Relaxed structures: TiMo3S8

In TiMo3S8, one Mo atom in 12 (site 1 of 2) was replaced by Nb or W. All runs used one cell of 48 atoms, in which the atoms and the lattice relaxed.

W substituting for Mo (site 1 of 2) in TiMo3S8 (P-6m2), 1 in 12, relaxed in rVV10:
{"group": "P3m1", "cell": {"a": 6.501, "c": 24.624}, "sites": [["Mo", "1a", 0, 0, 0.7503], ["Mo", "1b", "1/3", "2/3", 0.5001], ["Mo", "3d", 0.0012, 0.5006, 0.2497], ["Mo", "3d", 0.3333, 0.1667, 0.5001], ["Mo", "3d", 0.5, 0, 0.7503], ["S", "1a", 0, 0, 0.0625], ["S", "1a", 0, 0, 0.4366], ["S", "1a", 0, 0, 0.5636], ["S", "1a", 0, 0, 0.9374], ["S", "1b", "1/3", "2/3", 0.1861], ["S", "1b", "1/3", "2/3", 0.3133], ["S", "1b", "1/3", "2/3", 0.6868], ["S", "1b", "1/3", "2/3", 0.8138], ["S", "3d", 0, 0.5, 0.4366], ["S", "3d", 0.0002, 0.5001, 0.0625], ["S", "3d", 0.3326, 0.1663, 0.3132], ["S", "3d", 0.3327, 0.1663, 0.1862], ["S", "3d", 0.3333, 0.1667, 0.8138], ["S", "3d", "1/3", "1/6", 0.6868], ["S", "3d", 0.5, 0, 0.5636], ["S", "3d", 0.5001, 0.0001, 0.9373], ["Ti", "1b", "1/3", "2/3", 0.9998], ["Ti", "3d", 0.3333, "1/6", 0], ["W", "1a", 0, 0, 0.2497]]}
